Relaxed structures: InP

In InP, one P atom in 16 was replaced by C, O or Si. All runs used one cell of 32 atoms, in which the atoms and the lattice relaxed.

C substituting for P in InP (Fm-3m), 1 in 16, relaxed in PBEsol:
32
Lattice="5.4385 -5.4566 -5.3998 5.4256 5.4178 5.4256 5.4643 -5.4953 5.4643" pbc="T T T"
P 5.551 -5.454 -2.701
P 3.111 -2.752 -2.702
In 8.118 -2.759 -0.433
P 8.154 -5.349 -0.009
P 5.437 -2.724 0.099
P 8.144 -0.172 0.091
P 2.706 0.003 0.105
In 11.207 -8.227 2.728
P 10.828 -5.462 2.746
In 5.508 -2.781 2.7
In 10.846 -2.773 2.717
In 2.756 -0.251 2.749
In 8.167 -0.06 2.733
P 5.398 0.107 2.708
In 8.179 -5.516 2.76
P 8.17 -2.791 3.129
P 5.321 -2.744 5.313
In 5.451 -5.468 5.444
In 10.884 -5.493 5.445
In 5.442 -0.025 5.435
P 8.153 -0.005 5.382
In 10.853 -0.036 5.438
P 5.414 2.71 5.406
In 8.124 2.684 5.4
P 10.971 -2.762 5.456
In 13.572 -2.819 5.527
In 8.135 -2.77 5.761
In 10.439 -2.798 8.137
C 8.065 -2.417 8.058
In 8.164 -0.156 8.157
P 10.962 -0.211 8.162
P 8.161 2.472 8.154

O substituting for P in InP (Fm-3m), 1 in 16, relaxed in PBEsol:
32
Lattice="5.4166 -5.4369 -5.441 5.4637 5.4613 5.4637 5.4393 -5.4125 5.4393" pbc="T T T"
O 7.837 -3.002 -2.997
P 8.142 -8.018 -2.692
In 8.119 -5.174 -2.714
P 2.818 -2.698 -2.69
In 5.663 -2.719 -2.719
P 10.775 -2.716 -0.059
In 8.134 -8.12 0.031
P 10.846 -8.149 0.012
P 8.104 -5.377 -0.02
In 10.827 -5.433 -0.006
In 2.712 -2.706 0.031
P 5.493 -2.728 -0.045
P 2.681 -0.022 0
In 5.397 -0.008 -0.006
In 10.846 0.01 0.013
In 8.143 -2.687 0.197
In 8.156 -5.39 2.743
P 10.913 -5.425 2.71
In 5.448 -2.683 2.742
P 10.856 0.002 2.728
P 5.397 0.06 2.712
In 13.59 -5.229 2.757
In 10.887 -2.682 2.759
In 8.159 0.047 2.763
In 5.614 2.75 2.751
P 8.166 -2.674 2.865
P 13.554 -5.43 5.412
In 10.851 0.017 5.444
P 10.811 -2.704 5.54
P 8.127 0.012 5.521
In 8.137 -2.695 5.71
P 10.829 0.007 8.162

Si substituting for P in InP (Fm-3m), 1 in 16, relaxed in PBEsol:
{"group": "Im-3m", "cell": {"a": 10.935}, "sites": [["In", "8c", 0.25, 0.25, 0.25], ["In", "12d", 0, 0.25, 0.5], ["In", "12e", 0, 0, 0.2551], ["P", "6b", 0, 0, 0.5], ["P", "24h", 0, 0.2505, 0.2505], ["Si", "2a", 0, 0, 0]]}
